Relaxed structures: Ge2Si

Hydrostatic pressure was applied to Ge2Si. The atoms and the lattice relaxed at each pressure.

Ge2Si (C2/m), relaxed in PBE (GPAW):
{"group": "C2/m", "cell": {"a": 13.266, "b": 4.007, "c": 5.658, "beta": 115.2}, "sites": [["Ge", "4i", 0.0827, 0.5, 0.7159], ["Ge", "4i", 0.2476, 0, 0.3688], ["Si", "4i", 0.0804, 0, 0.9594]]}

Ge2Si (C2/m), at 2 GPa, relaxed in PBE (GPAW):
{"group": "C2/m", "cell": {"a": 13.147, "b": 3.972, "c": 5.607, "beta": 115.19}, "sites": [["Ge", "4i", 0.0827, 0.5, 0.7158], ["Ge", "4i", 0.2476, 0, 0.3688], ["Si", "4i", 0.0805, 0, 0.9592]]}

Ge2Si (C2/m), at 4 GPa, relaxed in PBE (GPAW):
{"group": "C2/m", "cell": {"a": 13.042, "b": 3.94, "c": 5.563, "beta": 115.19}, "sites": [["Ge", "4i", 0.0827, 0.5, 0.7157], ["Ge", "4i", 0.2476, 0, 0.3687], ["Si", "4i", 0.0805, 0, 0.9591]]}

Ge2Si (C2/m), at 8 GPa, relaxed in PBE (GPAW):
{"group": "C2/m", "cell": {"a": 12.861, "b": 3.887, "c": 5.486, "beta": 115.18}, "sites": [["Ge", "4i", 0.0827, 0.5, 0.7156], ["Ge", "4i", 0.2476, 0, 0.3687], ["Si", "4i", 0.0805, 0, 0.9588]]}
